Relaxed structures: Ta3Mo5

Hydrostatic pressure was applied to Ta3Mo5. The atoms and the lattice relaxed at each pressure.

Ta3Mo5 (Imm2), relaxed in r2SCAN+rVV10:
{"group": "Imm2", "cell": {"a": 3.193, "b": 4.506, "c": 18.088}, "sites": [["Mo", "2a", 0, 0, 0.2564], ["Mo", "2a", 0, 0, 0.5035], ["Mo", "2b", 0, 0.5, 0.1255], ["Mo", "2b", 0, 0.5, 0.3783], ["Mo", "2b", 0, 0.5, 0.8777], ["Ta", "2a", 0, 0, 0.754], ["Ta", "2a", 0, 0, 0.9996], ["Ta", "2b", 0, 0.5, 0.6313]]}

Ta3Mo5 (Imm2), relaxed in HSE12s:
{"group": "Imm2", "cell": {"a": 3.187, "b": 4.502, "c": 18.08}, "sites": [["Mo", "2a", 0, 0, 0.2574], ["Mo", "2a", 0, 0, 0.5035], ["Mo", "2b", 0, 0.5, 0.1246], ["Mo", "2b", 0, 0.5, 0.3782], ["Mo", "2b", 0, 0.5, 0.8776], ["Ta", "2a", 0, 0, 0.754], ["Ta", "2a", 0, 0, 0.9987], ["Ta", "2b", 0, 0.5, 0.6322]]}

Ta3Mo5 (Imm2), at 2 GPa, relaxed in r2SCAN:
{"group": "Imm2", "cell": {"a": 3.192, "b": 4.506, "c": 18.09}, "sites": [["Mo", "2a", 0, 0, 0.2564], ["Mo", "2a", 0, 0, 0.5034], ["Mo", "2b", 0, 0.5, 0.1255], ["Mo", "2b", 0, 0.5, 0.3783], ["Mo", "2b", 0, 0.5, 0.8777], ["Ta", "2a", 0, 0, 0.754], ["Ta", "2a", 0, 0, 0.9996], ["Ta", "2b", 0, 0.5, 0.6313]]}

Ta3Mo5 (Imm2), at 2 GPa, relaxed in PBEsol:
{"group": "Imm2", "cell": {"a": 3.171, "b": 4.48, "c": 17.966}, "sites": [["Mo", "2a", 0, 0, 0.2562], ["Mo", "2a", 0, 0, 0.5034], ["Mo", "2b", 0, 0.5, 0.1258], ["Mo", "2b", 0, 0.5, 0.3784], ["Mo", "2b", 0, 0.5, 0.8777], ["Ta", "2a", 0, 0, 0.754], ["Ta", "2a", 0, 0, 0.9998], ["Ta", "2b", 0, 0.5, 0.631]]}

Ta3Mo5 (Imm2), at 2 GPa, relaxed in r2SCAN+rVV10:
{"group": "Imm2", "cell": {"a": 3.185, "b": 4.495, "c": 18.04}, "sites": [["Mo", "2a", 0, 0, 0.2564], ["Mo", "2a", 0, 0, 0.5035], ["Mo", "2b", 0, 0.5, 0.1256], ["Mo", "2b", 0, 0.5, 0.3783], ["Mo", "2b", 0, 0.5, 0.8777], ["Ta", "2a", 0, 0, 0.754], ["Ta", "2a", 0, 0, 0.9997], ["Ta", "2b", 0, 0.5, 0.6312]]}

Ta3Mo5 (Imm2), at 2 GPa, relaxed in HSE06:
{"group": "Imm2", "cell": {"a": 3.183, "b": 4.495, "c": 18.047}, "sites": [["Mo", "2a", 0, 0, 0.2572], ["Mo", "2a", 0, 0, 0.5035], ["Mo", "2b", 0, 0.5, 0.1248], ["Mo", "2b", 0, 0.5, 0.3783], ["Mo", "2b", 0, 0.5, 0.8776], ["Ta", "2a", 0, 0, 0.754], ["Ta", "2a", 0, 0, 0.999], ["Ta", "2b", 0, 0.5, 0.6319]]}

Ta3Mo5 (Imm2), at 4 GPa, relaxed in r2SCAN:
{"group": "Imm2", "cell": {"a": 3.184, "b": 4.494, "c": 18.043}, "sites": [["Mo", "2a", 0, 0, 0.2564], ["Mo", "2a", 0, 0, 0.5034], ["Mo", "2b", 0, 0.5, 0.1256], ["Mo", "2b", 0, 0.5, 0.3783], ["Mo", "2b", 0, 0.5, 0.8777], ["Ta", "2a", 0, 0, 0.754], ["Ta", "2a", 0, 0, 0.9997], ["Ta", "2b", 0, 0.5, 0.6312]]}

Ta3Mo5 (Imm2), at 4 GPa, relaxed in PBEsol:
{"group": "Imm2", "cell": {"a": 3.163, "b": 4.469, "c": 17.922}, "sites": [["Mo", "2a", 0, 0, 0.2562], ["Mo", "2a", 0, 0, 0.5034], ["Mo", "2b", 0, 0.5, 0.1258], ["Mo", "2b", 0, 0.5, 0.3784], ["Mo", "2b", 0, 0.5, 0.8777], ["Ta", "2a", 0, 0, 0.754], ["Ta", "2a", 0, 0, 0.9999], ["Ta", "2b", 0, 0.5, 0.6309]]}

Ta3Mo5 (Imm2), at 4 GPa, relaxed in r2SCAN+rVV10:
{"group": "Imm2", "cell": {"a": 3.177, "b": 4.484, "c": 17.994}, "sites": [["Mo", "2a", 0, 0, 0.2564], ["Mo", "2a", 0, 0, 0.5035], ["Mo", "2b", 0, 0.5, 0.1256], ["Mo", "2b", 0, 0.5, 0.3783], ["Mo", "2b", 0, 0.5, 0.8777], ["Ta", "2a", 0, 0, 0.7539], ["Ta", "2a", 0, 0, 0.9997], ["Ta", "2b", 0, 0.5, 0.6312]]}

Ta3Mo5 (Imm2), at 4 GPa, relaxed in HSE06:
{"group": "Imm2", "cell": {"a": 3.175, "b": 4.484, "c": 18.004}, "sites": [["Mo", "2a", 0, 0, 0.2571], ["Mo", "2a", 0, 0, 0.5035], ["Mo", "2b", 0, 0.5, 0.1249], ["Mo", "2b", 0, 0.5, 0.3783], ["Mo", "2b", 0, 0.5, 0.8777], ["Ta", "2a", 0, 0, 0.754], ["Ta", "2a", 0, 0, 0.999], ["Ta", "2b", 0, 0.5, 0.6319]]}

Ta3Mo5 (Imm2), at 8 GPa, relaxed in r2SCAN:
{"group": "Imm2", "cell": {"a": 3.168, "b": 4.473, "c": 17.955}, "sites": [["Mo", "2a", 0, 0, 0.2563], ["Mo", "2a", 0, 0, 0.5034], ["Mo", "2b", 0, 0.5, 0.1257], ["Mo", "2b", 0, 0.5, 0.3783], ["Mo", "2b", 0, 0.5, 0.8777], ["Ta", "2a", 0, 0, 0.7539], ["Ta", "2a", 0, 0, 0.9998], ["Ta", "2b", 0, 0.5, 0.6311]]}

Ta3Mo5 (Imm2), at 8 GPa, relaxed in PBEsol:
{"group": "Imm2", "cell": {"a": 3.148, "b": 4.447, "c": 17.84}, "sites": [["Mo", "2a", 0, 0, 0.2561], ["Mo", "2a", 0, 0, 0.5034], ["Mo", "2b", 0, 0.5, 0.1259], ["Mo", "2b", 0, 0.5, 0.3784], ["Mo", "2b", 0, 0.5, 0.8777], ["Ta", "2a", 0, 0, 0.754], ["Ta", "2a", 0, 0, 0], ["Ta", "2b", 0, 0.5, 0.6309]]}

Ta3Mo5 (Imm2), at 8 GPa, relaxed in r2SCAN+rVV10:
{"group": "Imm2", "cell": {"a": 3.161, "b": 4.462, "c": 17.909}, "sites": [["Mo", "2a", 0, 0, 0.2563], ["Mo", "2a", 0, 0, 0.5034], ["Mo", "2b", 0, 0.5, 0.1257], ["Mo", "2b", 0, 0.5, 0.3784], ["Mo", "2b", 0, 0.5, 0.8777], ["Ta", "2a", 0, 0, 0.7539], ["Ta", "2a", 0, 0, 0.9998], ["Ta", "2b", 0, 0.5, 0.6311]]}

Ta3Mo5 (Imm2), at 8 GPa, relaxed in HSE12s:
{"group": "Imm2", "cell": {"a": 3.157, "b": 4.457, "c": 17.913}, "sites": [["Mo", "2a", 0, 0, 0.2572], ["Mo", "2a", 0, 0, 0.5034], ["Mo", "2b", 0, 0.5, 0.1248], ["Mo", "2b", 0, 0.5, 0.3782], ["Mo", "2b", 0, 0.5, 0.8777], ["Ta", "2a", 0, 0, 0.7539], ["Ta", "2a", 0, 0, 0.999], ["Ta", "2b", 0, 0.5, 0.632]]}

Ta3Mo5 (Imm2), at 8 GPa, relaxed in HSE06:
{"group": "Imm2", "cell": {"a": 3.16, "b": 4.461, "c": 17.924}, "sites": [["Mo", "2a", 0, 0, 0.257], ["Mo", "2a", 0, 0, 0.5034], ["Mo", "2b", 0, 0.5, 0.125], ["Mo", "2b", 0, 0.5, 0.3783], ["Mo", "2b", 0, 0.5, 0.8777], ["Ta", "2a", 0, 0, 0.7539], ["Ta", "2a", 0, 0, 0.9992], ["Ta", "2b", 0, 0.5, 0.6318]]}
